Relaxed structures: Pb4CdTe5

In Pb4CdTe5, a fraction x of the Te atoms was replaced by S. Every composition used one cell of 10 atoms with 5 of these sites, and the atoms and the lattice relaxed.

Pb4CdTe3S2 (Imm2), unstable to distortion according to a learned potential, relaxed in PBEsol (VASP):
{"group": "Imm2", "cell": {"a": 4.331, "b": 6.163, "c": 21.697}, "sites": [["Cd", "2a", 0, 0, 0.0184], ["Pb", "2a", 0, 0, 0.1984], ["Pb", "2a", 0, 0, 0.3844], ["Pb", "2a", 0, 0, 0.5951], ["Pb", "2a", 0, 0, 0.8076], ["S", "2b", 0, 0.5, 0.5953], ["S", "2b", 0, 0.5, 0.7912], ["Te", "2b", 0, 0.5, 0.2014], ["Te", "2b", 0, 0.5, 0.416], ["Te", "2b", 0, 0.5, 0.9923]]}

Pb4CdTe3S2 (Imm2), unstable to distortion according to a learned potential, relaxed in r2SCAN (VASP):
{"group": "Imm2", "cell": {"a": 4.382, "b": 6.255, "c": 22.1}, "sites": [["Cd", "2a", 0, 0, 0.0196], ["Pb", "2a", 0, 0, 0.2019], ["Pb", "2a", 0, 0, 0.3875], ["Pb", "2a", 0, 0, 0.5954], ["Pb", "2a", 0, 0, 0.8072], ["S", "2b", 0, 0.5, 0.5928], ["S", "2b", 0, 0.5, 0.791], ["Te", "2b", 0, 0.5, 0.1996], ["Te", "2b", 0, 0.5, 0.4126], ["Te", "2b", 0, 0.5, 0.9924]]}

Pb4CdTe2S3 (Immm), unstable to distortion according to a learned potential, relaxed in PBEsol (VASP):
{"group": "Immm", "cell": {"a": 4.239, "b": 6.191, "c": 21.147}, "sites": [["Cd", "2a", 0, 0, 0], ["Pb", "4i", 0, 0, 0.2108], ["Pb", "4i", 0, 0, 0.4058], ["S", "2d", 0, 0.5, 0], ["S", "4j", 0, 0.5, 0.1978], ["Te", "4j", 0, 0.5, 0.4052]]}

Pb4CdTe2S3 (Immm), unstable to distortion according to a learned potential, relaxed in r2SCAN (VASP):
{"group": "Immm", "cell": {"a": 4.28, "b": 6.28, "c": 21.499}, "sites": [["Cd", "2a", 0, 0, 0], ["Pb", "4i", 0, 0, 0.2111], ["Pb", "4i", 0, 0, 0.4064], ["S", "2d", 0, 0.5, 0], ["S", "4j", 0, 0.5, 0.199], ["Te", "4j", 0, 0.5, 0.4056]]}

Pb4CdTeS4 (Immm), unstable to distortion according to a learned potential, relaxed in PBEsol (VASP):
{"group": "Immm", "cell": {"a": 4.207, "b": 5.895, "c": 20.877}, "sites": [["Cd", "2a", 0, 0, 0], ["Pb", "4i", 0, 0, 0.194], ["Pb", "4i", 0, 0, 0.3898], ["S", "4j", 0, 0.5, 0.208], ["S", "4j", 0, 0.5, 0.409], ["Te", "2d", 0, 0.5, 0]]}

Pb4CdTeS4 (Immm), unstable to distortion according to a learned potential, relaxed in r2SCAN (VASP):
{"group": "Immm", "cell": {"a": 4.255, "b": 5.966, "c": 21.159}, "sites": [["Cd", "2a", 0, 0, 0], ["Pb", "4i", 0, 0, 0.1945], ["Pb", "4i", 0, 0, 0.3903], ["S", "4j", 0, 0.5, 0.2077], ["S", "4j", 0, 0.5, 0.4085], ["Te", "2d", 0, 0.5, 0]]}
